Relaxed structures: CoWP

Biaxial strain was applied to CoWP in the (001) plane. Positive strain is tensile. Indices refer to the conventional cell of the ordered crystal (Pnma). The atoms and the rest of the lattice relaxed, so that the only stress is the imposed one.

CoWP (Pnma), -2.4% biaxial strain in the (001) plane, relaxed in PBE (GPAW):
{"group": "Pnma", "cell": {"a": 5.651, "b": 3.668, "c": 6.9}, "sites": [["Co", "4c", 0.1419, 0.75, 0.9293], ["P", "4c", 0.2345, 0.25, 0.1209], ["W", "4c", 0.0306, 0.75, 0.33]]}

CoWP (Pnma), -1.2% biaxial strain in the (001) plane, relaxed in PBE (GPAW):
{"group": "Pnma", "cell": {"a": 5.72, "b": 3.714, "c": 6.824}, "sites": [["Co", "4c", 0.1412, 0.75, 0.9299], ["P", "4c", 0.2339, 0.25, 0.121], ["W", "4c", 0.0314, 0.75, 0.3306]]}

CoWP (Pnma), +1.2% biaxial strain in the (001) plane, relaxed in PBE (GPAW):
{"group": "Pnma", "cell": {"a": 5.859, "b": 3.804, "c": 6.69}, "sites": [["Co", "4c", 0.1406, 0.75, 0.9313], ["P", "4c", 0.2317, 0.25, 0.1211], ["W", "4c", 0.0331, 0.75, 0.3321]]}

CoWP (Pnma), +2.4% biaxial strain in the (001) plane, relaxed in PBE (GPAW):
{"group": "Pnma", "cell": {"a": 5.929, "b": 3.849, "c": 6.631}, "sites": [["Co", "4c", 0.1407, 0.75, 0.9321], ["P", "4c", 0.23, 0.25, 0.1211], ["W", "4c", 0.0339, 0.75, 0.3332]]}

CoWP (Pnma), +2.4% biaxial strain in the (001) plane, other dimensions held, relaxed in PBE (GPAW):
{"group": "Pnma", "cell": {"a": 5.929, "b": 3.849, "c": 6.754}, "sites": [["Co", "4c", 0.1395, 0.75, 0.9304], ["P", "4c", 0.2317, 0.25, 0.1214], ["W", "4c", 0.0344, 0.75, 0.3338]]}
